Orthorhombic LiMgLa2Ir2Si4 from first principles

LiMgLa2Ir2Si4 was built from MgLaRhSi2 (I-4m2) by replacing 50% of the Mg by Li in an ordered pattern, then replacing Rh by Ir.

Method
Our DFT code relaxed the cell in r2SCAN, with our DFT code's soft PAW datasets, plane waves to 500 eV, Gaussian smearing of 0.1 eV. That geometry also served for the hybrid HSE06 (our DFT code). A copy was also relaxed with PBEsol (our DFT code) and the machine-learned potential PET-OMat-S.

Computing times, on virtual CPUs of a shared AMD EPYC server
Method | k-points | One run
r2SCAN (our DFT code) | 7×6×7 | 1.7 min on 1 CPU
r2SCAN (VASP) | 7×6×7 | not given
PBEsol (our DFT code) | 7×6×7 | 88 s on 1 CPU
TM (VASP) | 7×6×7 | not given
r2SCAN+rVV10 (our DFT code) | 7×6×7 | 78 s on 1 CPU
HSEsol (our DFT code) | 7×6×7 | 79 s on 8 CPUs
HSE06 (our DFT code) | 7×6×7 | 80 s on 8 CPUs
PET-OMat-S | n/a | under 1 s on 1 CPU
One run is the wall time to compute the 10-atom cell from scratch, at fixed geometry with those k-points, plus any analysis of its bands, orbitals and charges, which differs between methods.

HSE06 tends to make a metal's bands too wide and its moments too large, so a GGA is often nearer to measurement. The density of states is a broadened average over interpolated bands, and can be 20% or more from the value at the Fermi level itself.

Properties
Method | Formation energy (eV/atom) | Volume per atom (Å³) | Bulk modulus (GPa) | Density of states at E_F (states/eV per atom)
r2SCAN | −0.772 | 18.26 | n/a | 0.56
HSE06 | n/a | n/a | n/a | 0.48
PBEsol | −0.743 | 17.79 | n/a | 0.58
PET-OMat-S | −0.736 | 18.32 | 109 | n/a

It has no band gap in r2SCAN. It has none in HSEsol or HSE06 either.

Stability
At 0 K, PET-OMat-S finds no imaginary vibration in a supercell of 80 atoms.

Structure
data_LiMgLa2Ir2Si4
_symmetry_space_group_name_H-M 'C222'
_symmetry_Int_Tables_number 21
_cell_length_a 5.914
_cell_length_b 10.427
_cell_length_c 5.921
_cell_angle_alpha 90
_cell_angle_beta 90
_cell_angle_gamma 90
loop_
_atom_site_label
_atom_site_fract_x
_atom_site_fract_y
_atom_site_fract_z
Li1 0 0.5 0.5
Mg1 0 0 0
Si1 0.2581 0.1292 0.2583
Ir1 0 0 0.5
Ir2 0 0.5 0
La1 0.25 0.25 0.7476